Relaxed structures: CsCdCl3

In CsCdCl3, every Cd atom was replaced by Mg or Ca. Each began in the structure of CsCdCl3, and the atoms and the lattice relaxed within its symmetry.

CsCdCl3 (Pm-3m), relaxed in LDA (GPAW):
{"group": "Pm-3m", "cell": {"a": 5.107}, "sites": [["Cd", "1b", 0.5, 0.5, 0.5], ["Cl", "3c", 0, 0.5, 0.5], ["Cs", "1a", 0, 0, 0]]}

CsCdCl3 (Pm-3m), relaxed in BEEF-vdW (VASP):
{"group": "Pm-3m", "cell": {"a": 5.384}, "sites": [["Cd", "1b", 0.5, 0.5, 0.5], ["Cl", "3c", 0, 0.5, 0.5], ["Cs", "1a", 0, 0, 0]]}

CsCdCl3 (Pm-3m), relaxed in SCAN (GPAW):
{"group": "Pm-3m", "cell": {"a": 5.24}, "sites": [["Cd", "1b", 0.5, 0.5, 0.5], ["Cl", "3c", 0, 0.5, 0.5], ["Cs", "1a", 0, 0, 0]]}

CsMgCl3 (Pm-3m), relaxed in r2SCAN (VASP):
{"group": "Pm-3m", "cell": {"a": 5.068}, "sites": [["Cl", "3c", 0, 0.5, 0.5], ["Cs", "1a", 0, 0, 0], ["Mg", "1b", 0.5, 0.5, 0.5]]}

CsMgCl3 (Pm-3m), relaxed in LDA (GPAW):
{"group": "Pm-3m", "cell": {"a": 4.942}, "sites": [["Cl", "3c", 0, 0.5, 0.5], ["Cs", "1a", 0, 0, 0], ["Mg", "1b", 0.5, 0.5, 0.5]]}

CsMgCl3 (Pm-3m), relaxed in BEEF-vdW (VASP):
{"group": "Pm-3m", "cell": {"a": 5.163}, "sites": [["Cl", "3c", 0, 0.5, 0.5], ["Cs", "1a", 0, 0, 0], ["Mg", "1b", 0.5, 0.5, 0.5]]}

CsMgCl3 (Pm-3m), relaxed in SCAN (GPAW):
{"group": "Pm-3m", "cell": {"a": 5.064}, "sites": [["Cl", "3c", 0, 0.5, 0.5], ["Cs", "1a", 0, 0, 0], ["Mg", "1b", 0.5, 0.5, 0.5]]}

CsCaCl3 (Pm-3m), relaxed in BEEF-vdW (VASP):
{"group": "Pm-3m", "cell": {"a": 5.52}, "sites": [["Ca", "1b", 0.5, 0.5, 0.5], ["Cl", "3c", 0, 0.5, 0.5], ["Cs", "1a", 0, 0, 0]]}

CsCaCl3 (Pm-3m), relaxed in SCAN (GPAW):
{"group": "Pm-3m", "cell": {"a": 5.395}, "sites": [["Ca", "1b", 0.5, 0.5, 0.5], ["Cl", "3c", 0, 0.5, 0.5], ["Cs", "1a", 0, 0, 0]]}

CsMgCl3 (Pm-3m), held on the lattice of CsCdCl3, relaxed in r2SCAN (VASP):
{"group": "Pm-3m", "cell": {"a": 5.26}, "sites": [["Cl", "3c", 0, 0.5, 0.5], ["Cs", "1a", 0, 0, 0], ["Mg", "1b", 0.5, 0.5, 0.5]]}

CsMgCl3 (Pm-3m), held on the lattice of CsCdCl3, relaxed in PBEsol (VASP):
{"group": "Pm-3m", "cell": {"a": 5.209}, "sites": [["Cl", "3c", 0, 0.5, 0.5], ["Cs", "1a", 0, 0, 0], ["Mg", "1b", 0.5, 0.5, 0.5]]}

CsMgCl3 (Pm-3m), held on the lattice of CsCdCl3, relaxed in LDA (GPAW):
{"group": "Pm-3m", "cell": {"a": 5.106}, "sites": [["Cl", "3c", 0, 0.5, 0.5], ["Cs", "1a", 0, 0, 0], ["Mg", "1b", 0.5, 0.5, 0.5]]}

CsMgCl3 (Pm-3m), held on the lattice of CsCdCl3, relaxed in BEEF-vdW (VASP):
{"group": "Pm-3m", "cell": {"a": 5.384}, "sites": [["Cl", "3c", 0, 0.5, 0.5], ["Cs", "1a", 0, 0, 0], ["Mg", "1b", 0.5, 0.5, 0.5]]}

CsMgCl3 (Pm-3m), held on the lattice of CsCdCl3, relaxed in SCAN (GPAW):
{"group": "Pm-3m", "cell": {"a": 5.24}, "sites": [["Cl", "3c", 0, 0.5, 0.5], ["Cs", "1a", 0, 0, 0], ["Mg", "1b", 0.5, 0.5, 0.5]]}
